Relaxed structures: TiSi

Films of TiSi with (010) faces were cut to different thicknesses. Each has the bulk's composition, and bare surfaces. The in-plane lattice was held at the bulk's, and all atoms relaxed.

The (010) surface of TiSi (Pnma), 3.6 Å film, relaxed in PBE:
8
Lattice="5.0084 0 0 0 6.532 0 0 0 14.8248" pbc="T T F"
Si 3.02 0.232 6.354
Si 4.493 3.498 6.354
Ti 0.591 1.153 6.708
Ti 1.913 4.419 6.708
Ti 3.096 2.113 8.116
Ti 4.417 5.379 8.116
Si 0.516 3.034 8.471
Si 1.988 6.3 8.471

The (010) surface of TiSi (Pnma), 3.6 Å film, relaxed in r2SCAN:
8
Lattice="4.9889 0 0 0 6.5024 0 0 0 14.8248" pbc="T T F"
Si 3.003 0.228 6.359
Si 4.48 3.479 6.359
Ti 0.593 1.152 6.714
Ti 1.902 4.403 6.714
Ti 3.087 2.099 8.111
Ti 4.396 5.351 8.111
Si 0.509 3.023 8.466
Si 1.986 6.274 8.466

The (010) surface of TiSi (Pnma), 5.5 Å film, relaxed in PBE:
12
Lattice="5.0084 0 0 0 6.532 0 0 0 16.6496" pbc="T T F"
Si 3.08 0.271 6.377
Si 4.433 3.537 6.377
Ti 0.568 1.147 6.666
Ti 1.936 4.413 6.666
Ti 3.107 2.127 8.325
Si 0.678 3.008 8.325
Ti 4.406 5.393 8.325
Si 1.827 6.274 8.325
Ti 0.568 1.147 9.983
Ti 1.936 4.413 9.983
Si 3.08 0.271 10.273
Si 4.433 3.537 10.273

The (010) surface of TiSi (Pnma), 5.5 Å film, relaxed in r2SCAN:
12
Lattice="4.9889 0 0 0 6.5024 0 0 0 16.6496" pbc="T T F"
Si 3.05 0.268 6.386
Si 4.433 3.519 6.386
Ti 0.552 1.146 6.674
Ti 1.942 4.397 6.674
Ti 3.106 2.109 8.325
Si 0.685 2.998 8.325
Ti 4.378 5.36 8.325
Si 1.809 6.249 8.325
Ti 0.552 1.146 9.975
Ti 1.942 4.397 9.975
Si 3.05 0.268 10.263
Si 4.433 3.519 10.263

The (010) surface of TiSi (Pnma), 7.3 Å film, relaxed in PBE:
16
Lattice="5.0084 0 0 0 6.532 0 0 0 18.4745" pbc="T T F"
Si 3.031 0.236 6.397
Si 4.482 3.502 6.397
Ti 0.548 1.113 6.678
Ti 1.956 4.379 6.678
Ti 3.141 2.097 8.264
Si 0.727 2.974 8.35
Ti 4.371 5.363 8.264
Si 1.777 6.24 8.35
Si 3.232 0.292 10.125
Si 4.281 3.558 10.125
Ti 0.637 1.169 10.21
Ti 1.867 4.436 10.21
Ti 3.052 2.153 11.796
Ti 4.461 5.419 11.796
Si 0.526 3.03 12.078
Si 1.978 6.296 12.078

The (010) surface of TiSi (Pnma), 7.3 Å film, relaxed in r2SCAN:
16
Lattice="4.9889 0 0 0 6.5024 0 0 0 18.4745" pbc="T T F"
Si 3.01 0.235 6.41
Si 4.473 3.486 6.41
Ti 0.539 1.108 6.69
Ti 1.955 4.359 6.69
Ti 3.129 2.084 8.268
Ti 4.354 5.335 8.268
Si 0.723 2.962 8.355
Si 1.771 6.214 8.355
Si 3.218 0.289 10.119
Si 4.265 3.54 10.119
Ti 0.635 1.167 10.206
Ti 1.86 4.418 10.206
Ti 3.033 2.143 11.785
Ti 4.45 5.394 11.785
Si 0.515 3.016 12.064
Si 1.979 6.268 12.064

The (010) surface of TiSi (Pnma), 9.1 Å film, relaxed in PBE:
20
Lattice="5.0084 0 0 0 6.532 0 0 0 20.2993" pbc="T T F"
Si 3.067 0.258 6.398
Si 4.445 3.524 6.398
Ti 0.58 1.141 6.676
Ti 1.924 4.407 6.676
Ti 3.117 2.122 8.275
Si 0.701 2.993 8.346
Ti 4.396 5.388 8.275
Si 1.803 6.259 8.346
Si 3.263 0.307 10.15
Ti 0.663 1.169 10.15
Si 4.25 3.573 10.15
Ti 1.841 4.435 10.15
Ti 3.117 2.122 12.024
Si 0.701 2.993 11.953
Ti 4.396 5.388 12.024
Si 1.803 6.259 11.953
Ti 0.58 1.141 13.624
Ti 1.924 4.407 13.624
Si 3.067 0.258 13.901
Si 4.445 3.524 13.901

The (010) surface of TiSi (Pnma), 9.1 Å film, relaxed in r2SCAN:
20
Lattice="4.9889 0 0 0 6.5024 0 0 0 20.2993" pbc="T T F"
Si 3.043 0.257 6.415
Si 4.441 3.508 6.415
Ti 0.567 1.136 6.692
Ti 1.927 4.387 6.692
Ti 3.106 2.11 8.282
Ti 4.377 5.361 8.282
Si 0.7 2.982 8.355
Si 1.794 6.233 8.355
Si 3.242 0.302 10.15
Ti 0.659 1.166 10.15
Si 4.241 3.553 10.15
Ti 1.836 4.417 10.15
Si 0.7 2.982 11.944
Si 1.794 6.233 11.944
Ti 3.106 2.11 12.018
Ti 4.377 5.361 12.018
Ti 0.567 1.136 13.607
Ti 1.927 4.387 13.607
Si 3.043 0.257 13.885
Si 4.441 3.508 13.885
